Relaxed structures: LaYNb2O8

One point defect at a time was put into LaYNb2O8: Nb vacancy (site 1 of 2); Nb vacancy (site 2 of 2); La-on-Nb antisite (site 2 of 2). The perfect cell has 24 atoms. Its lattice was held, and the atoms relaxed.

A neutral Nb vacancy (site 1 of 2) in LaYNb2O8 (C2), 24-atom cell, spin-polarized, relaxed in PBEsol (VASP):
23
Lattice="-0.2358 -5.5739 -3.8756 -0.2358 5.5739 -3.8756 7.1119 0 -0.0106" pbc="T T T"
O -0.065 -0.437 -6.073
O 3.227 -0.129 -5.83
Nb 4.89 1.026 -5.842
Y 1.494 1.355 -5.772
O 3.659 2.346 -5.485
O 1.145 3.185 -4.291
O 5.412 0.338 -4.125
O 5.145 -5.231 -3.878
La -0.132 -1.477 -3.909
Nb -0.204 4.408 -3.898
O 1.312 0.45 -3.761
La 3.341 4.078 -3.757
O 2.213 -2.177 -3.373
O 3.326 -1.444 -3.387
O 5.562 3.212 -3.386
O 6.62 -3.38 -2.431
O 3.401 -0.57 -2.316
Y 5.347 1.259 -2.161
O 3.209 2.1 -2.182
Nb 1.638 1.088 -2.008
O 6.976 -0.4 -1.825
O 0.245 2.253 -1.609
O 1.886 0.342 -0.26

A neutral Nb vacancy (site 2 of 2) in LaYNb2O8 (C2), 24-atom cell, spin-polarized, relaxed in PBEsol (VASP):
23
Lattice="-0.2358 -5.5739 -3.8756 -0.2358 5.5739 -3.8756 7.1119 0 -0.0106" pbc="T T T"
O 1.134 0.171 -7.601
O -0.302 -0.25 -6.035
Nb 4.98 1.173 -5.821
Y 1.424 1.528 -5.816
O 3.15 -0.25 -5.597
O 3.58 2.338 -5.484
O 4.628 -2.362 -4.386
O 1.141 3.195 -4.334
O 5.212 0.38 -4.084
O 1.715 0.171 -4.031
Nb -0.185 4.445 -3.971
La -0.206 -1.455 -3.931
Nb 3.269 -1.129 -3.785
La 3.29 4.119 -3.826
O 4.984 -5.194 -3.683
O 1.943 -2.378 -3.423
O 5.568 3.212 -3.381
O 6.616 -3.236 -2.283
O 3.72 -0.442 -2.122
O 3.303 2.535 -1.98
Y 5.216 1.342 -1.946
O 0.018 2.535 -1.901
O 6.712 -0.442 -1.769

A neutral La-on-Nb antisite (site 2 of 2) in LaYNb2O8 (C2), 24-atom cell, spin-polarized, relaxed in PBEsol (VASP):
24
Lattice="-0.2358 -5.5739 -3.8756 -0.2358 5.5739 -3.8756 7.1119 0 -0.0106" pbc="T T T"
O 6.404 2.308 -6.1
O 6.709 -0.283 -5.987
Nb 4.98 1.125 -5.821
Y 1.424 1.385 -5.816
O 6.754 -2.923 -5.71
O 3.251 -0.283 -5.656
O 3.556 2.308 -5.542
O 4.551 -2.382 -4.267
O 1.267 3.07 -4.119
O 5.189 0.441 -4.02
Nb 3.103 -1.154 -3.948
O 1.468 0.131 -3.937
La 3.461 4.138 -3.932
O 1.616 -5.443 -3.819
La 6.735 -1.436 -3.835
Nb -0.018 4.42 -3.808
O 5.007 -5.133 -3.747
O 1.817 -2.504 -3.637
O 5.645 3.192 -3.5
O 3.52 -0.364 -2.255
O 3.443 2.651 -2.057
La 1.66 1.29 -1.94
Y 5.216 1.385 -1.946
O 6.912 -0.364 -1.636
